Relaxed structures: NaAuI4O12

In NaAuI4O12, one I atom in 8 (site 2 of 4) was replaced by Si, Mo or W. All runs used one cell of 36 atoms, in which the atoms and the lattice relaxed.

Si substituting for I (site 2 of 4) in NaAuI4O12 (P1), 1 in 8, spin-polarized, relaxed in HSE06:
36
Lattice="3.3038 6.6758 0.215 3.0046 -4.0249 -7.9143 -4.8246 2.2912 -7.8431" pbc="T T T"
O -0.689 -1.126 -13.189
O -0.634 1.46 -12.912
Au 2.37 3.864 -11.971
O 1.312 -0.814 -11.392
O -0.624 5.518 -11.408
O 2.067 2.163 -11.067
O -2.884 1.808 -10.797
O 2.133 4.749 -10.199
I 3.465 1.39 -10.035
O -0.535 0.623 -9.887
Si -1.882 1.604 -9.556
I 0.169 -1.047 -9.535
O 4.188 2.893 -9.389
O -1.17 2.941 -9.033
I -1.858 4.991 -8.957
O 2.284 0.912 -8.763
O -2.813 0.797 -8.454
Na 6.048 2.464 -7.681
O 2.701 5.48 -7.664
Na 0.684 2.576 -7.454
O -2.757 4.425 -7.48
O 0.119 4.902 -7.101
O 2.32 -1.905 -6.993
I 3.262 -0.446 -6.548
I 0.972 6.355 -6.522
O 4.292 2.236 -6.138
O -1.15 2.201 -5.959
O -0.641 7.041 -5.816
O 1.759 0.286 -5.688
I -1.986 3.617 -5.259
I 3.623 3.599 -5.201
O 1.881 2.902 -5.031
O 1.675 5.766 -4.961
Au 1.877 1.203 -3.962
O 1.613 2.218 -2.29
O 2.214 4.401 -0.961

Si substituting for I (site 2 of 4) in NaAuI4O12 (P1), 1 in 8, spin-polarized, relaxed in PBEsol:
36
Lattice="3.0871 6.4835 0.1923 2.981 -3.9721 -7.7754 -4.6731 2.3266 -7.6958" pbc="T T T"
O -0.753 -0.997 -12.838
O -0.54 1.553 -12.665
Au 2.153 3.735 -11.728
O -0.621 5.418 -11.157
O 1.396 -0.883 -11.143
O 1.907 1.971 -10.917
O -2.822 1.769 -10.718
I 3.414 1.231 -9.95
O 1.94 4.528 -9.906
O -0.449 0.617 -9.798
Si -1.805 1.565 -9.463
I 0.303 -1.052 -9.34
O 4.093 2.774 -9.289
O -1.068 2.92 -8.942
I -1.736 4.918 -8.802
O 2.204 0.715 -8.642
O -2.748 0.804 -8.354
O -0.468 -1.056 -7.599
Na 5.938 2.401 -7.559
Na 0.737 2.463 -7.308
O -2.719 4.32 -7.312
O 2.261 -1.869 -6.934
O 0.031 4.751 -6.935
I 3.233 -0.382 -6.511
I 0.893 6.26 -6.359
O 4.043 2.214 -6.113
O -1.215 2.152 -5.909
O 1.645 0.335 -5.701
O -0.821 6.919 -5.741
I -1.969 3.645 -5.173
I 3.475 3.603 -5.095
O 1.671 2.932 -4.913
O 1.537 5.64 -4.746
Au 1.736 1.188 -3.936
O 1.47 2.126 -2.218
O 2.104 4.308 -0.915

Si substituting for I (site 2 of 4) in NaAuI4O12 (P1), 1 in 8, spin-polarized, relaxed in r2SCAN:
36
Lattice="3.1024 6.558 0.1637 2.9899 -3.9778 -7.8694 -4.6273 2.357 -7.7797" pbc="T T T"
O -0.66 -0.966 -12.964
O -0.538 1.65 -12.804
Au 2.226 3.82 -11.901
O -0.476 5.397 -11.363
O 1.479 -0.85 -11.299
O 1.981 2.04 -11.11
O -2.798 1.807 -10.831
I 3.421 1.287 -10.073
O 2.022 4.581 -10.051
O -0.47 0.599 -9.959
Si -1.787 1.591 -9.583
I 0.302 -1.019 -9.444
O 4.148 2.804 -9.446
O -1.049 2.916 -9.04
I -1.733 4.95 -8.889
O 2.209 0.849 -8.774
O -2.719 0.821 -8.467
O -0.43 -1.034 -7.743
Na 5.916 2.464 -7.695
Na 0.768 2.529 -7.392
O -2.66 4.368 -7.41
O 2.279 -1.85 -6.973
O 0.114 4.845 -7.021
I 3.21 -0.356 -6.555
I 0.92 6.367 -6.483
O 4.032 2.3 -6.25
O -1.133 2.221 -5.962
O -0.753 7.054 -5.856
O 1.646 0.401 -5.776
I -1.895 3.658 -5.183
I 3.514 3.624 -5.148
O 1.72 2.989 -4.926
O 1.589 5.81 -4.887
Au 1.732 1.209 -3.975
O 1.465 2.123 -2.237
O 2.118 4.311 -0.947

Mo substituting for I (site 2 of 4) in NaAuI4O12 (P1), 1 in 8, spin-polarized, relaxed in HSE06:
36
Lattice="2.6939 6.9346 0.1768 3.9387 -4.8771 -7.9453 -4.736 2.8446 -7.254" pbc="T T T"
O 0.323 -1.727 -12.715
O -0.964 1.546 -11.843
Au 2.942 3.432 -11.645
O 2.45 -1.305 -11.09
O 2.725 1.636 -10.874
O -0.406 6.442 -10.725
O -0.083 -0.025 -9.895
I 4.091 0.825 -9.857
O 2.483 4.166 -9.874
Mo -1.74 1.383 -9.817
I 0.741 -1.443 -9.173
O 4.913 2.264 -9.236
O -0.747 2.55 -9.072
O 2.981 0.437 -8.485
I -2.184 5.596 -8.333
O 0.294 7.435 -8.314
Na 3.692 -4.308 -7.635
O 2.518 5.203 -7.485
Na 0.754 3.17 -7.253
O 2.979 -2.047 -7.065
O -2.86 4.438 -7.131
O -0.118 5.223 -6.482
I 3.525 -0.556 -6.254
I 0.823 6.662 -5.96
O 1.902 0.207 -5.947
O 4.589 2.256 -5.882
O -1.015 2.547 -5.639
O -0.751 7.564 -5.49
O 2.083 3.096 -5.157
I 3.816 3.708 -5.188
I -1.897 3.888 -4.872
O 1.379 6.136 -4.354
Au 1.721 1.298 -4.103
O 1.604 -0.514 -3.086
O 1.318 2.464 -2.385
O 1.853 4.288 -0.48

Mo substituting for I (site 2 of 4) in NaAuI4O12 (P1), 1 in 8, spin-polarized, relaxed in PBEsol:
36
Lattice="2.7392 6.5906 0.1551 3.5844 -4.4556 -7.7179 -4.6223 2.6535 -7.2267" pbc="T T T"
Na -1.098 -1.656 -14.758
O -0.003 -1.322 -12.408
O -1.074 1.511 -11.669
Au 2.59 3.46 -11.435
O 2.266 -1.167 -10.847
O 2.35 1.638 -10.714
O -0.336 6.046 -10.532
I 3.838 0.899 -9.736
Mo -1.845 1.402 -9.717
O 2.19 4.111 -9.614
O -0.051 0.218 -9.519
O 4.568 2.412 -9.099
O -1.003 2.735 -8.989
I 0.709 -1.336 -8.941
O 2.71 0.504 -8.291
I -1.955 5.297 -8.276
O 0.265 7.105 -8.163
Na 0.878 2.856 -7.297
O 2.562 4.967 -7.199
O -2.75 4.264 -6.979
O 2.738 -1.948 -6.94
O -0.092 4.913 -6.504
I 3.333 -0.411 -6.187
I 0.873 6.395 -5.978
O 1.665 0.356 -5.863
O 4.389 2.081 -5.783
O -1.004 2.319 -5.666
O -0.791 7.259 -5.556
O 1.947 3.111 -5.005
I 3.748 3.616 -5.044
I -1.786 3.745 -4.864
O 1.342 5.868 -4.302
Au 1.517 1.331 -4.008
O 1.27 -0.465 -3.028
O 1.265 2.391 -2.25
O 1.981 4.265 -0.52

Mo substituting for I (site 2 of 4) in NaAuI4O12 (P1), 1 in 8, spin-polarized, relaxed in r2SCAN:
36
Lattice="2.7424 6.7191 0.1378 3.6058 -4.5241 -7.9435 -4.5242 2.6846 -7.3741" pbc="T T T"
O 0.096 -1.38 -12.763
O -0.929 1.551 -11.967
Au 2.689 3.53 -11.782
O 2.339 -1.167 -11.2
O 2.455 1.71 -11.036
O -0.197 6.185 -10.83
I 3.85 0.981 -9.952
O 2.261 4.183 -9.962
Mo -1.743 1.385 -9.92
O -0.01 0.122 -9.823
O 4.603 2.476 -9.316
I 0.729 -1.416 -9.219
O -0.839 2.675 -9.212
O 2.721 0.593 -8.574
I -1.93 5.344 -8.461
O 0.341 7.26 -8.407
Na 3.488 -4.275 -7.681
O 2.601 5.013 -7.524
Na 0.892 2.925 -7.392
O -2.663 4.25 -7.213
O 2.805 -1.91 -7.1
O 0.007 5.034 -6.624
I 3.366 -0.414 -6.285
I 0.942 6.506 -6.109
O 1.717 0.368 -6.008
O 4.432 2.216 -5.923
O -0.925 2.401 -5.776
O -0.687 7.388 -5.68
I 3.759 3.707 -5.167
O 1.987 3.172 -5.114
I -1.734 3.785 -4.961
O 1.457 6.017 -4.464
Au 1.54 1.365 -4.115
O 1.326 -0.465 -3.141
O 1.253 2.43 -2.323
O 1.951 4.251 -0.499

W substituting for I (site 2 of 4) in NaAuI4O12 (P1), 1 in 8, spin-polarized, relaxed in HSE06:
36
Lattice="2.6766 6.9173 0.172 3.9988 -4.8971 -7.9516 -4.7065 2.8405 -7.2028" pbc="T T T"
O 0.397 -1.749 -12.692
O -0.907 1.535 -11.796
Au 2.995 3.386 -11.641
O 2.5 -1.335 -11.045
O 2.774 1.586 -10.876
O -0.258 6.453 -10.701
O -0.067 -0.071 -9.889
I 4.145 0.787 -9.856
O 2.526 4.108 -9.866
W -1.694 1.321 -9.799
I 0.78 -1.477 -9.156
O 4.957 2.234 -9.243
O -0.689 2.497 -9.032
O 3.039 0.408 -8.474
I -2.156 5.597 -8.266
O 0.296 7.382 -8.258
Na 3.756 -4.325 -7.65
O 2.538 5.146 -7.478
Na 0.752 3.147 -7.233
O 3.027 -2.06 -7.067
O -2.831 4.429 -7.072
O -0.1 5.199 -6.443
I 3.567 -0.56 -6.268
O 1.948 0.204 -5.958
O 4.622 2.244 -5.897
I 0.831 6.652 -5.938
O -0.991 2.538 -5.582
O -0.747 7.558 -5.486
I 3.867 3.703 -5.204
O 2.14 3.092 -5.108
I -1.879 3.882 -4.829
O 1.361 6.139 -4.316
Au 1.762 1.284 -4.087
O 1.613 -0.528 -3.101
O 1.328 2.467 -2.376
O 1.833 4.283 -0.459

W substituting for I (site 2 of 4) in NaAuI4O12 (P1), 1 in 8, spin-polarized, relaxed in PBEsol:
36
Lattice="2.7292 6.5829 0.1531 3.6215 -4.4709 -7.7373 -4.5872 2.6441 -7.1951" pbc="T T T"
Na -1.013 -1.7 -14.763
O 0.049 -1.341 -12.405
O -1.025 1.502 -11.65
Au 2.628 3.431 -11.443
O 2.302 -1.184 -10.831
O 2.382 1.607 -10.725
O -0.182 6.049 -10.528
I 3.876 0.871 -9.753
W -1.794 1.351 -9.722
O 2.222 4.071 -9.62
O -0.029 0.183 -9.535
O 4.602 2.384 -9.112
O -0.959 2.703 -8.976
I 0.744 -1.369 -8.942
O 2.743 0.484 -8.3
I -1.926 5.276 -8.239
O 0.285 7.067 -8.136
Na 0.877 2.845 -7.283
O 2.581 4.939 -7.207
O 2.78 -1.953 -6.954
O -2.714 4.226 -6.95
O -0.078 4.9 -6.477
I 3.36 -0.401 -6.215
I 0.882 6.391 -5.962
O 1.698 0.364 -5.885
O 4.417 2.079 -5.804
O -0.976 2.308 -5.622
O -0.779 7.263 -5.551
I 3.801 3.62 -5.061
O 2.004 3.121 -4.964
I -1.769 3.739 -4.838
O 1.324 5.869 -4.275
Au 1.536 1.327 -4.008
O 1.27 -0.485 -3.047
O 1.262 2.387 -2.243
O 1.964 4.245 -0.498

W substituting for I (site 2 of 4) in NaAuI4O12 (P1), 1 in 8, spin-polarized, relaxed in r2SCAN:
36
Lattice="2.733 6.7106 0.1465 3.6253 -4.5445 -7.9468 -4.504 2.6688 -7.3379" pbc="T T T"
O 0.121 -1.407 -12.742
O -0.905 1.528 -11.92
Au 2.704 3.492 -11.763
O 2.346 -1.194 -11.165
O 2.467 1.672 -11.016
O -0.096 6.178 -10.805
I 3.869 0.944 -9.941
W -1.707 1.332 -9.912
O 2.276 4.137 -9.94
O -0.001 0.085 -9.827
O 4.615 2.44 -9.299
I 0.749 -1.452 -9.208
O -0.811 2.636 -9.178
O 2.739 0.552 -8.561
I -1.913 5.324 -8.413
O 0.349 7.21 -8.363
Na 3.529 -4.337 -7.7
O 2.604 4.979 -7.509
Na 0.88 2.922 -7.383
O -2.643 4.221 -7.169
O 2.832 -1.929 -7.089
O 0.01 5.02 -6.587
I 3.377 -0.419 -6.289
I 0.941 6.5 -6.085
O 1.731 0.357 -6.011
O 4.441 2.2 -5.92
O -0.908 2.393 -5.731
O -0.686 7.39 -5.664
I 3.785 3.699 -5.169
O 2.016 3.168 -5.071
I -1.727 3.779 -4.931
O 1.436 6.017 -4.43
Au 1.548 1.354 -4.1
O 1.323 -0.479 -3.14
O 1.247 2.43 -2.307
O 1.939 4.241 -0.477
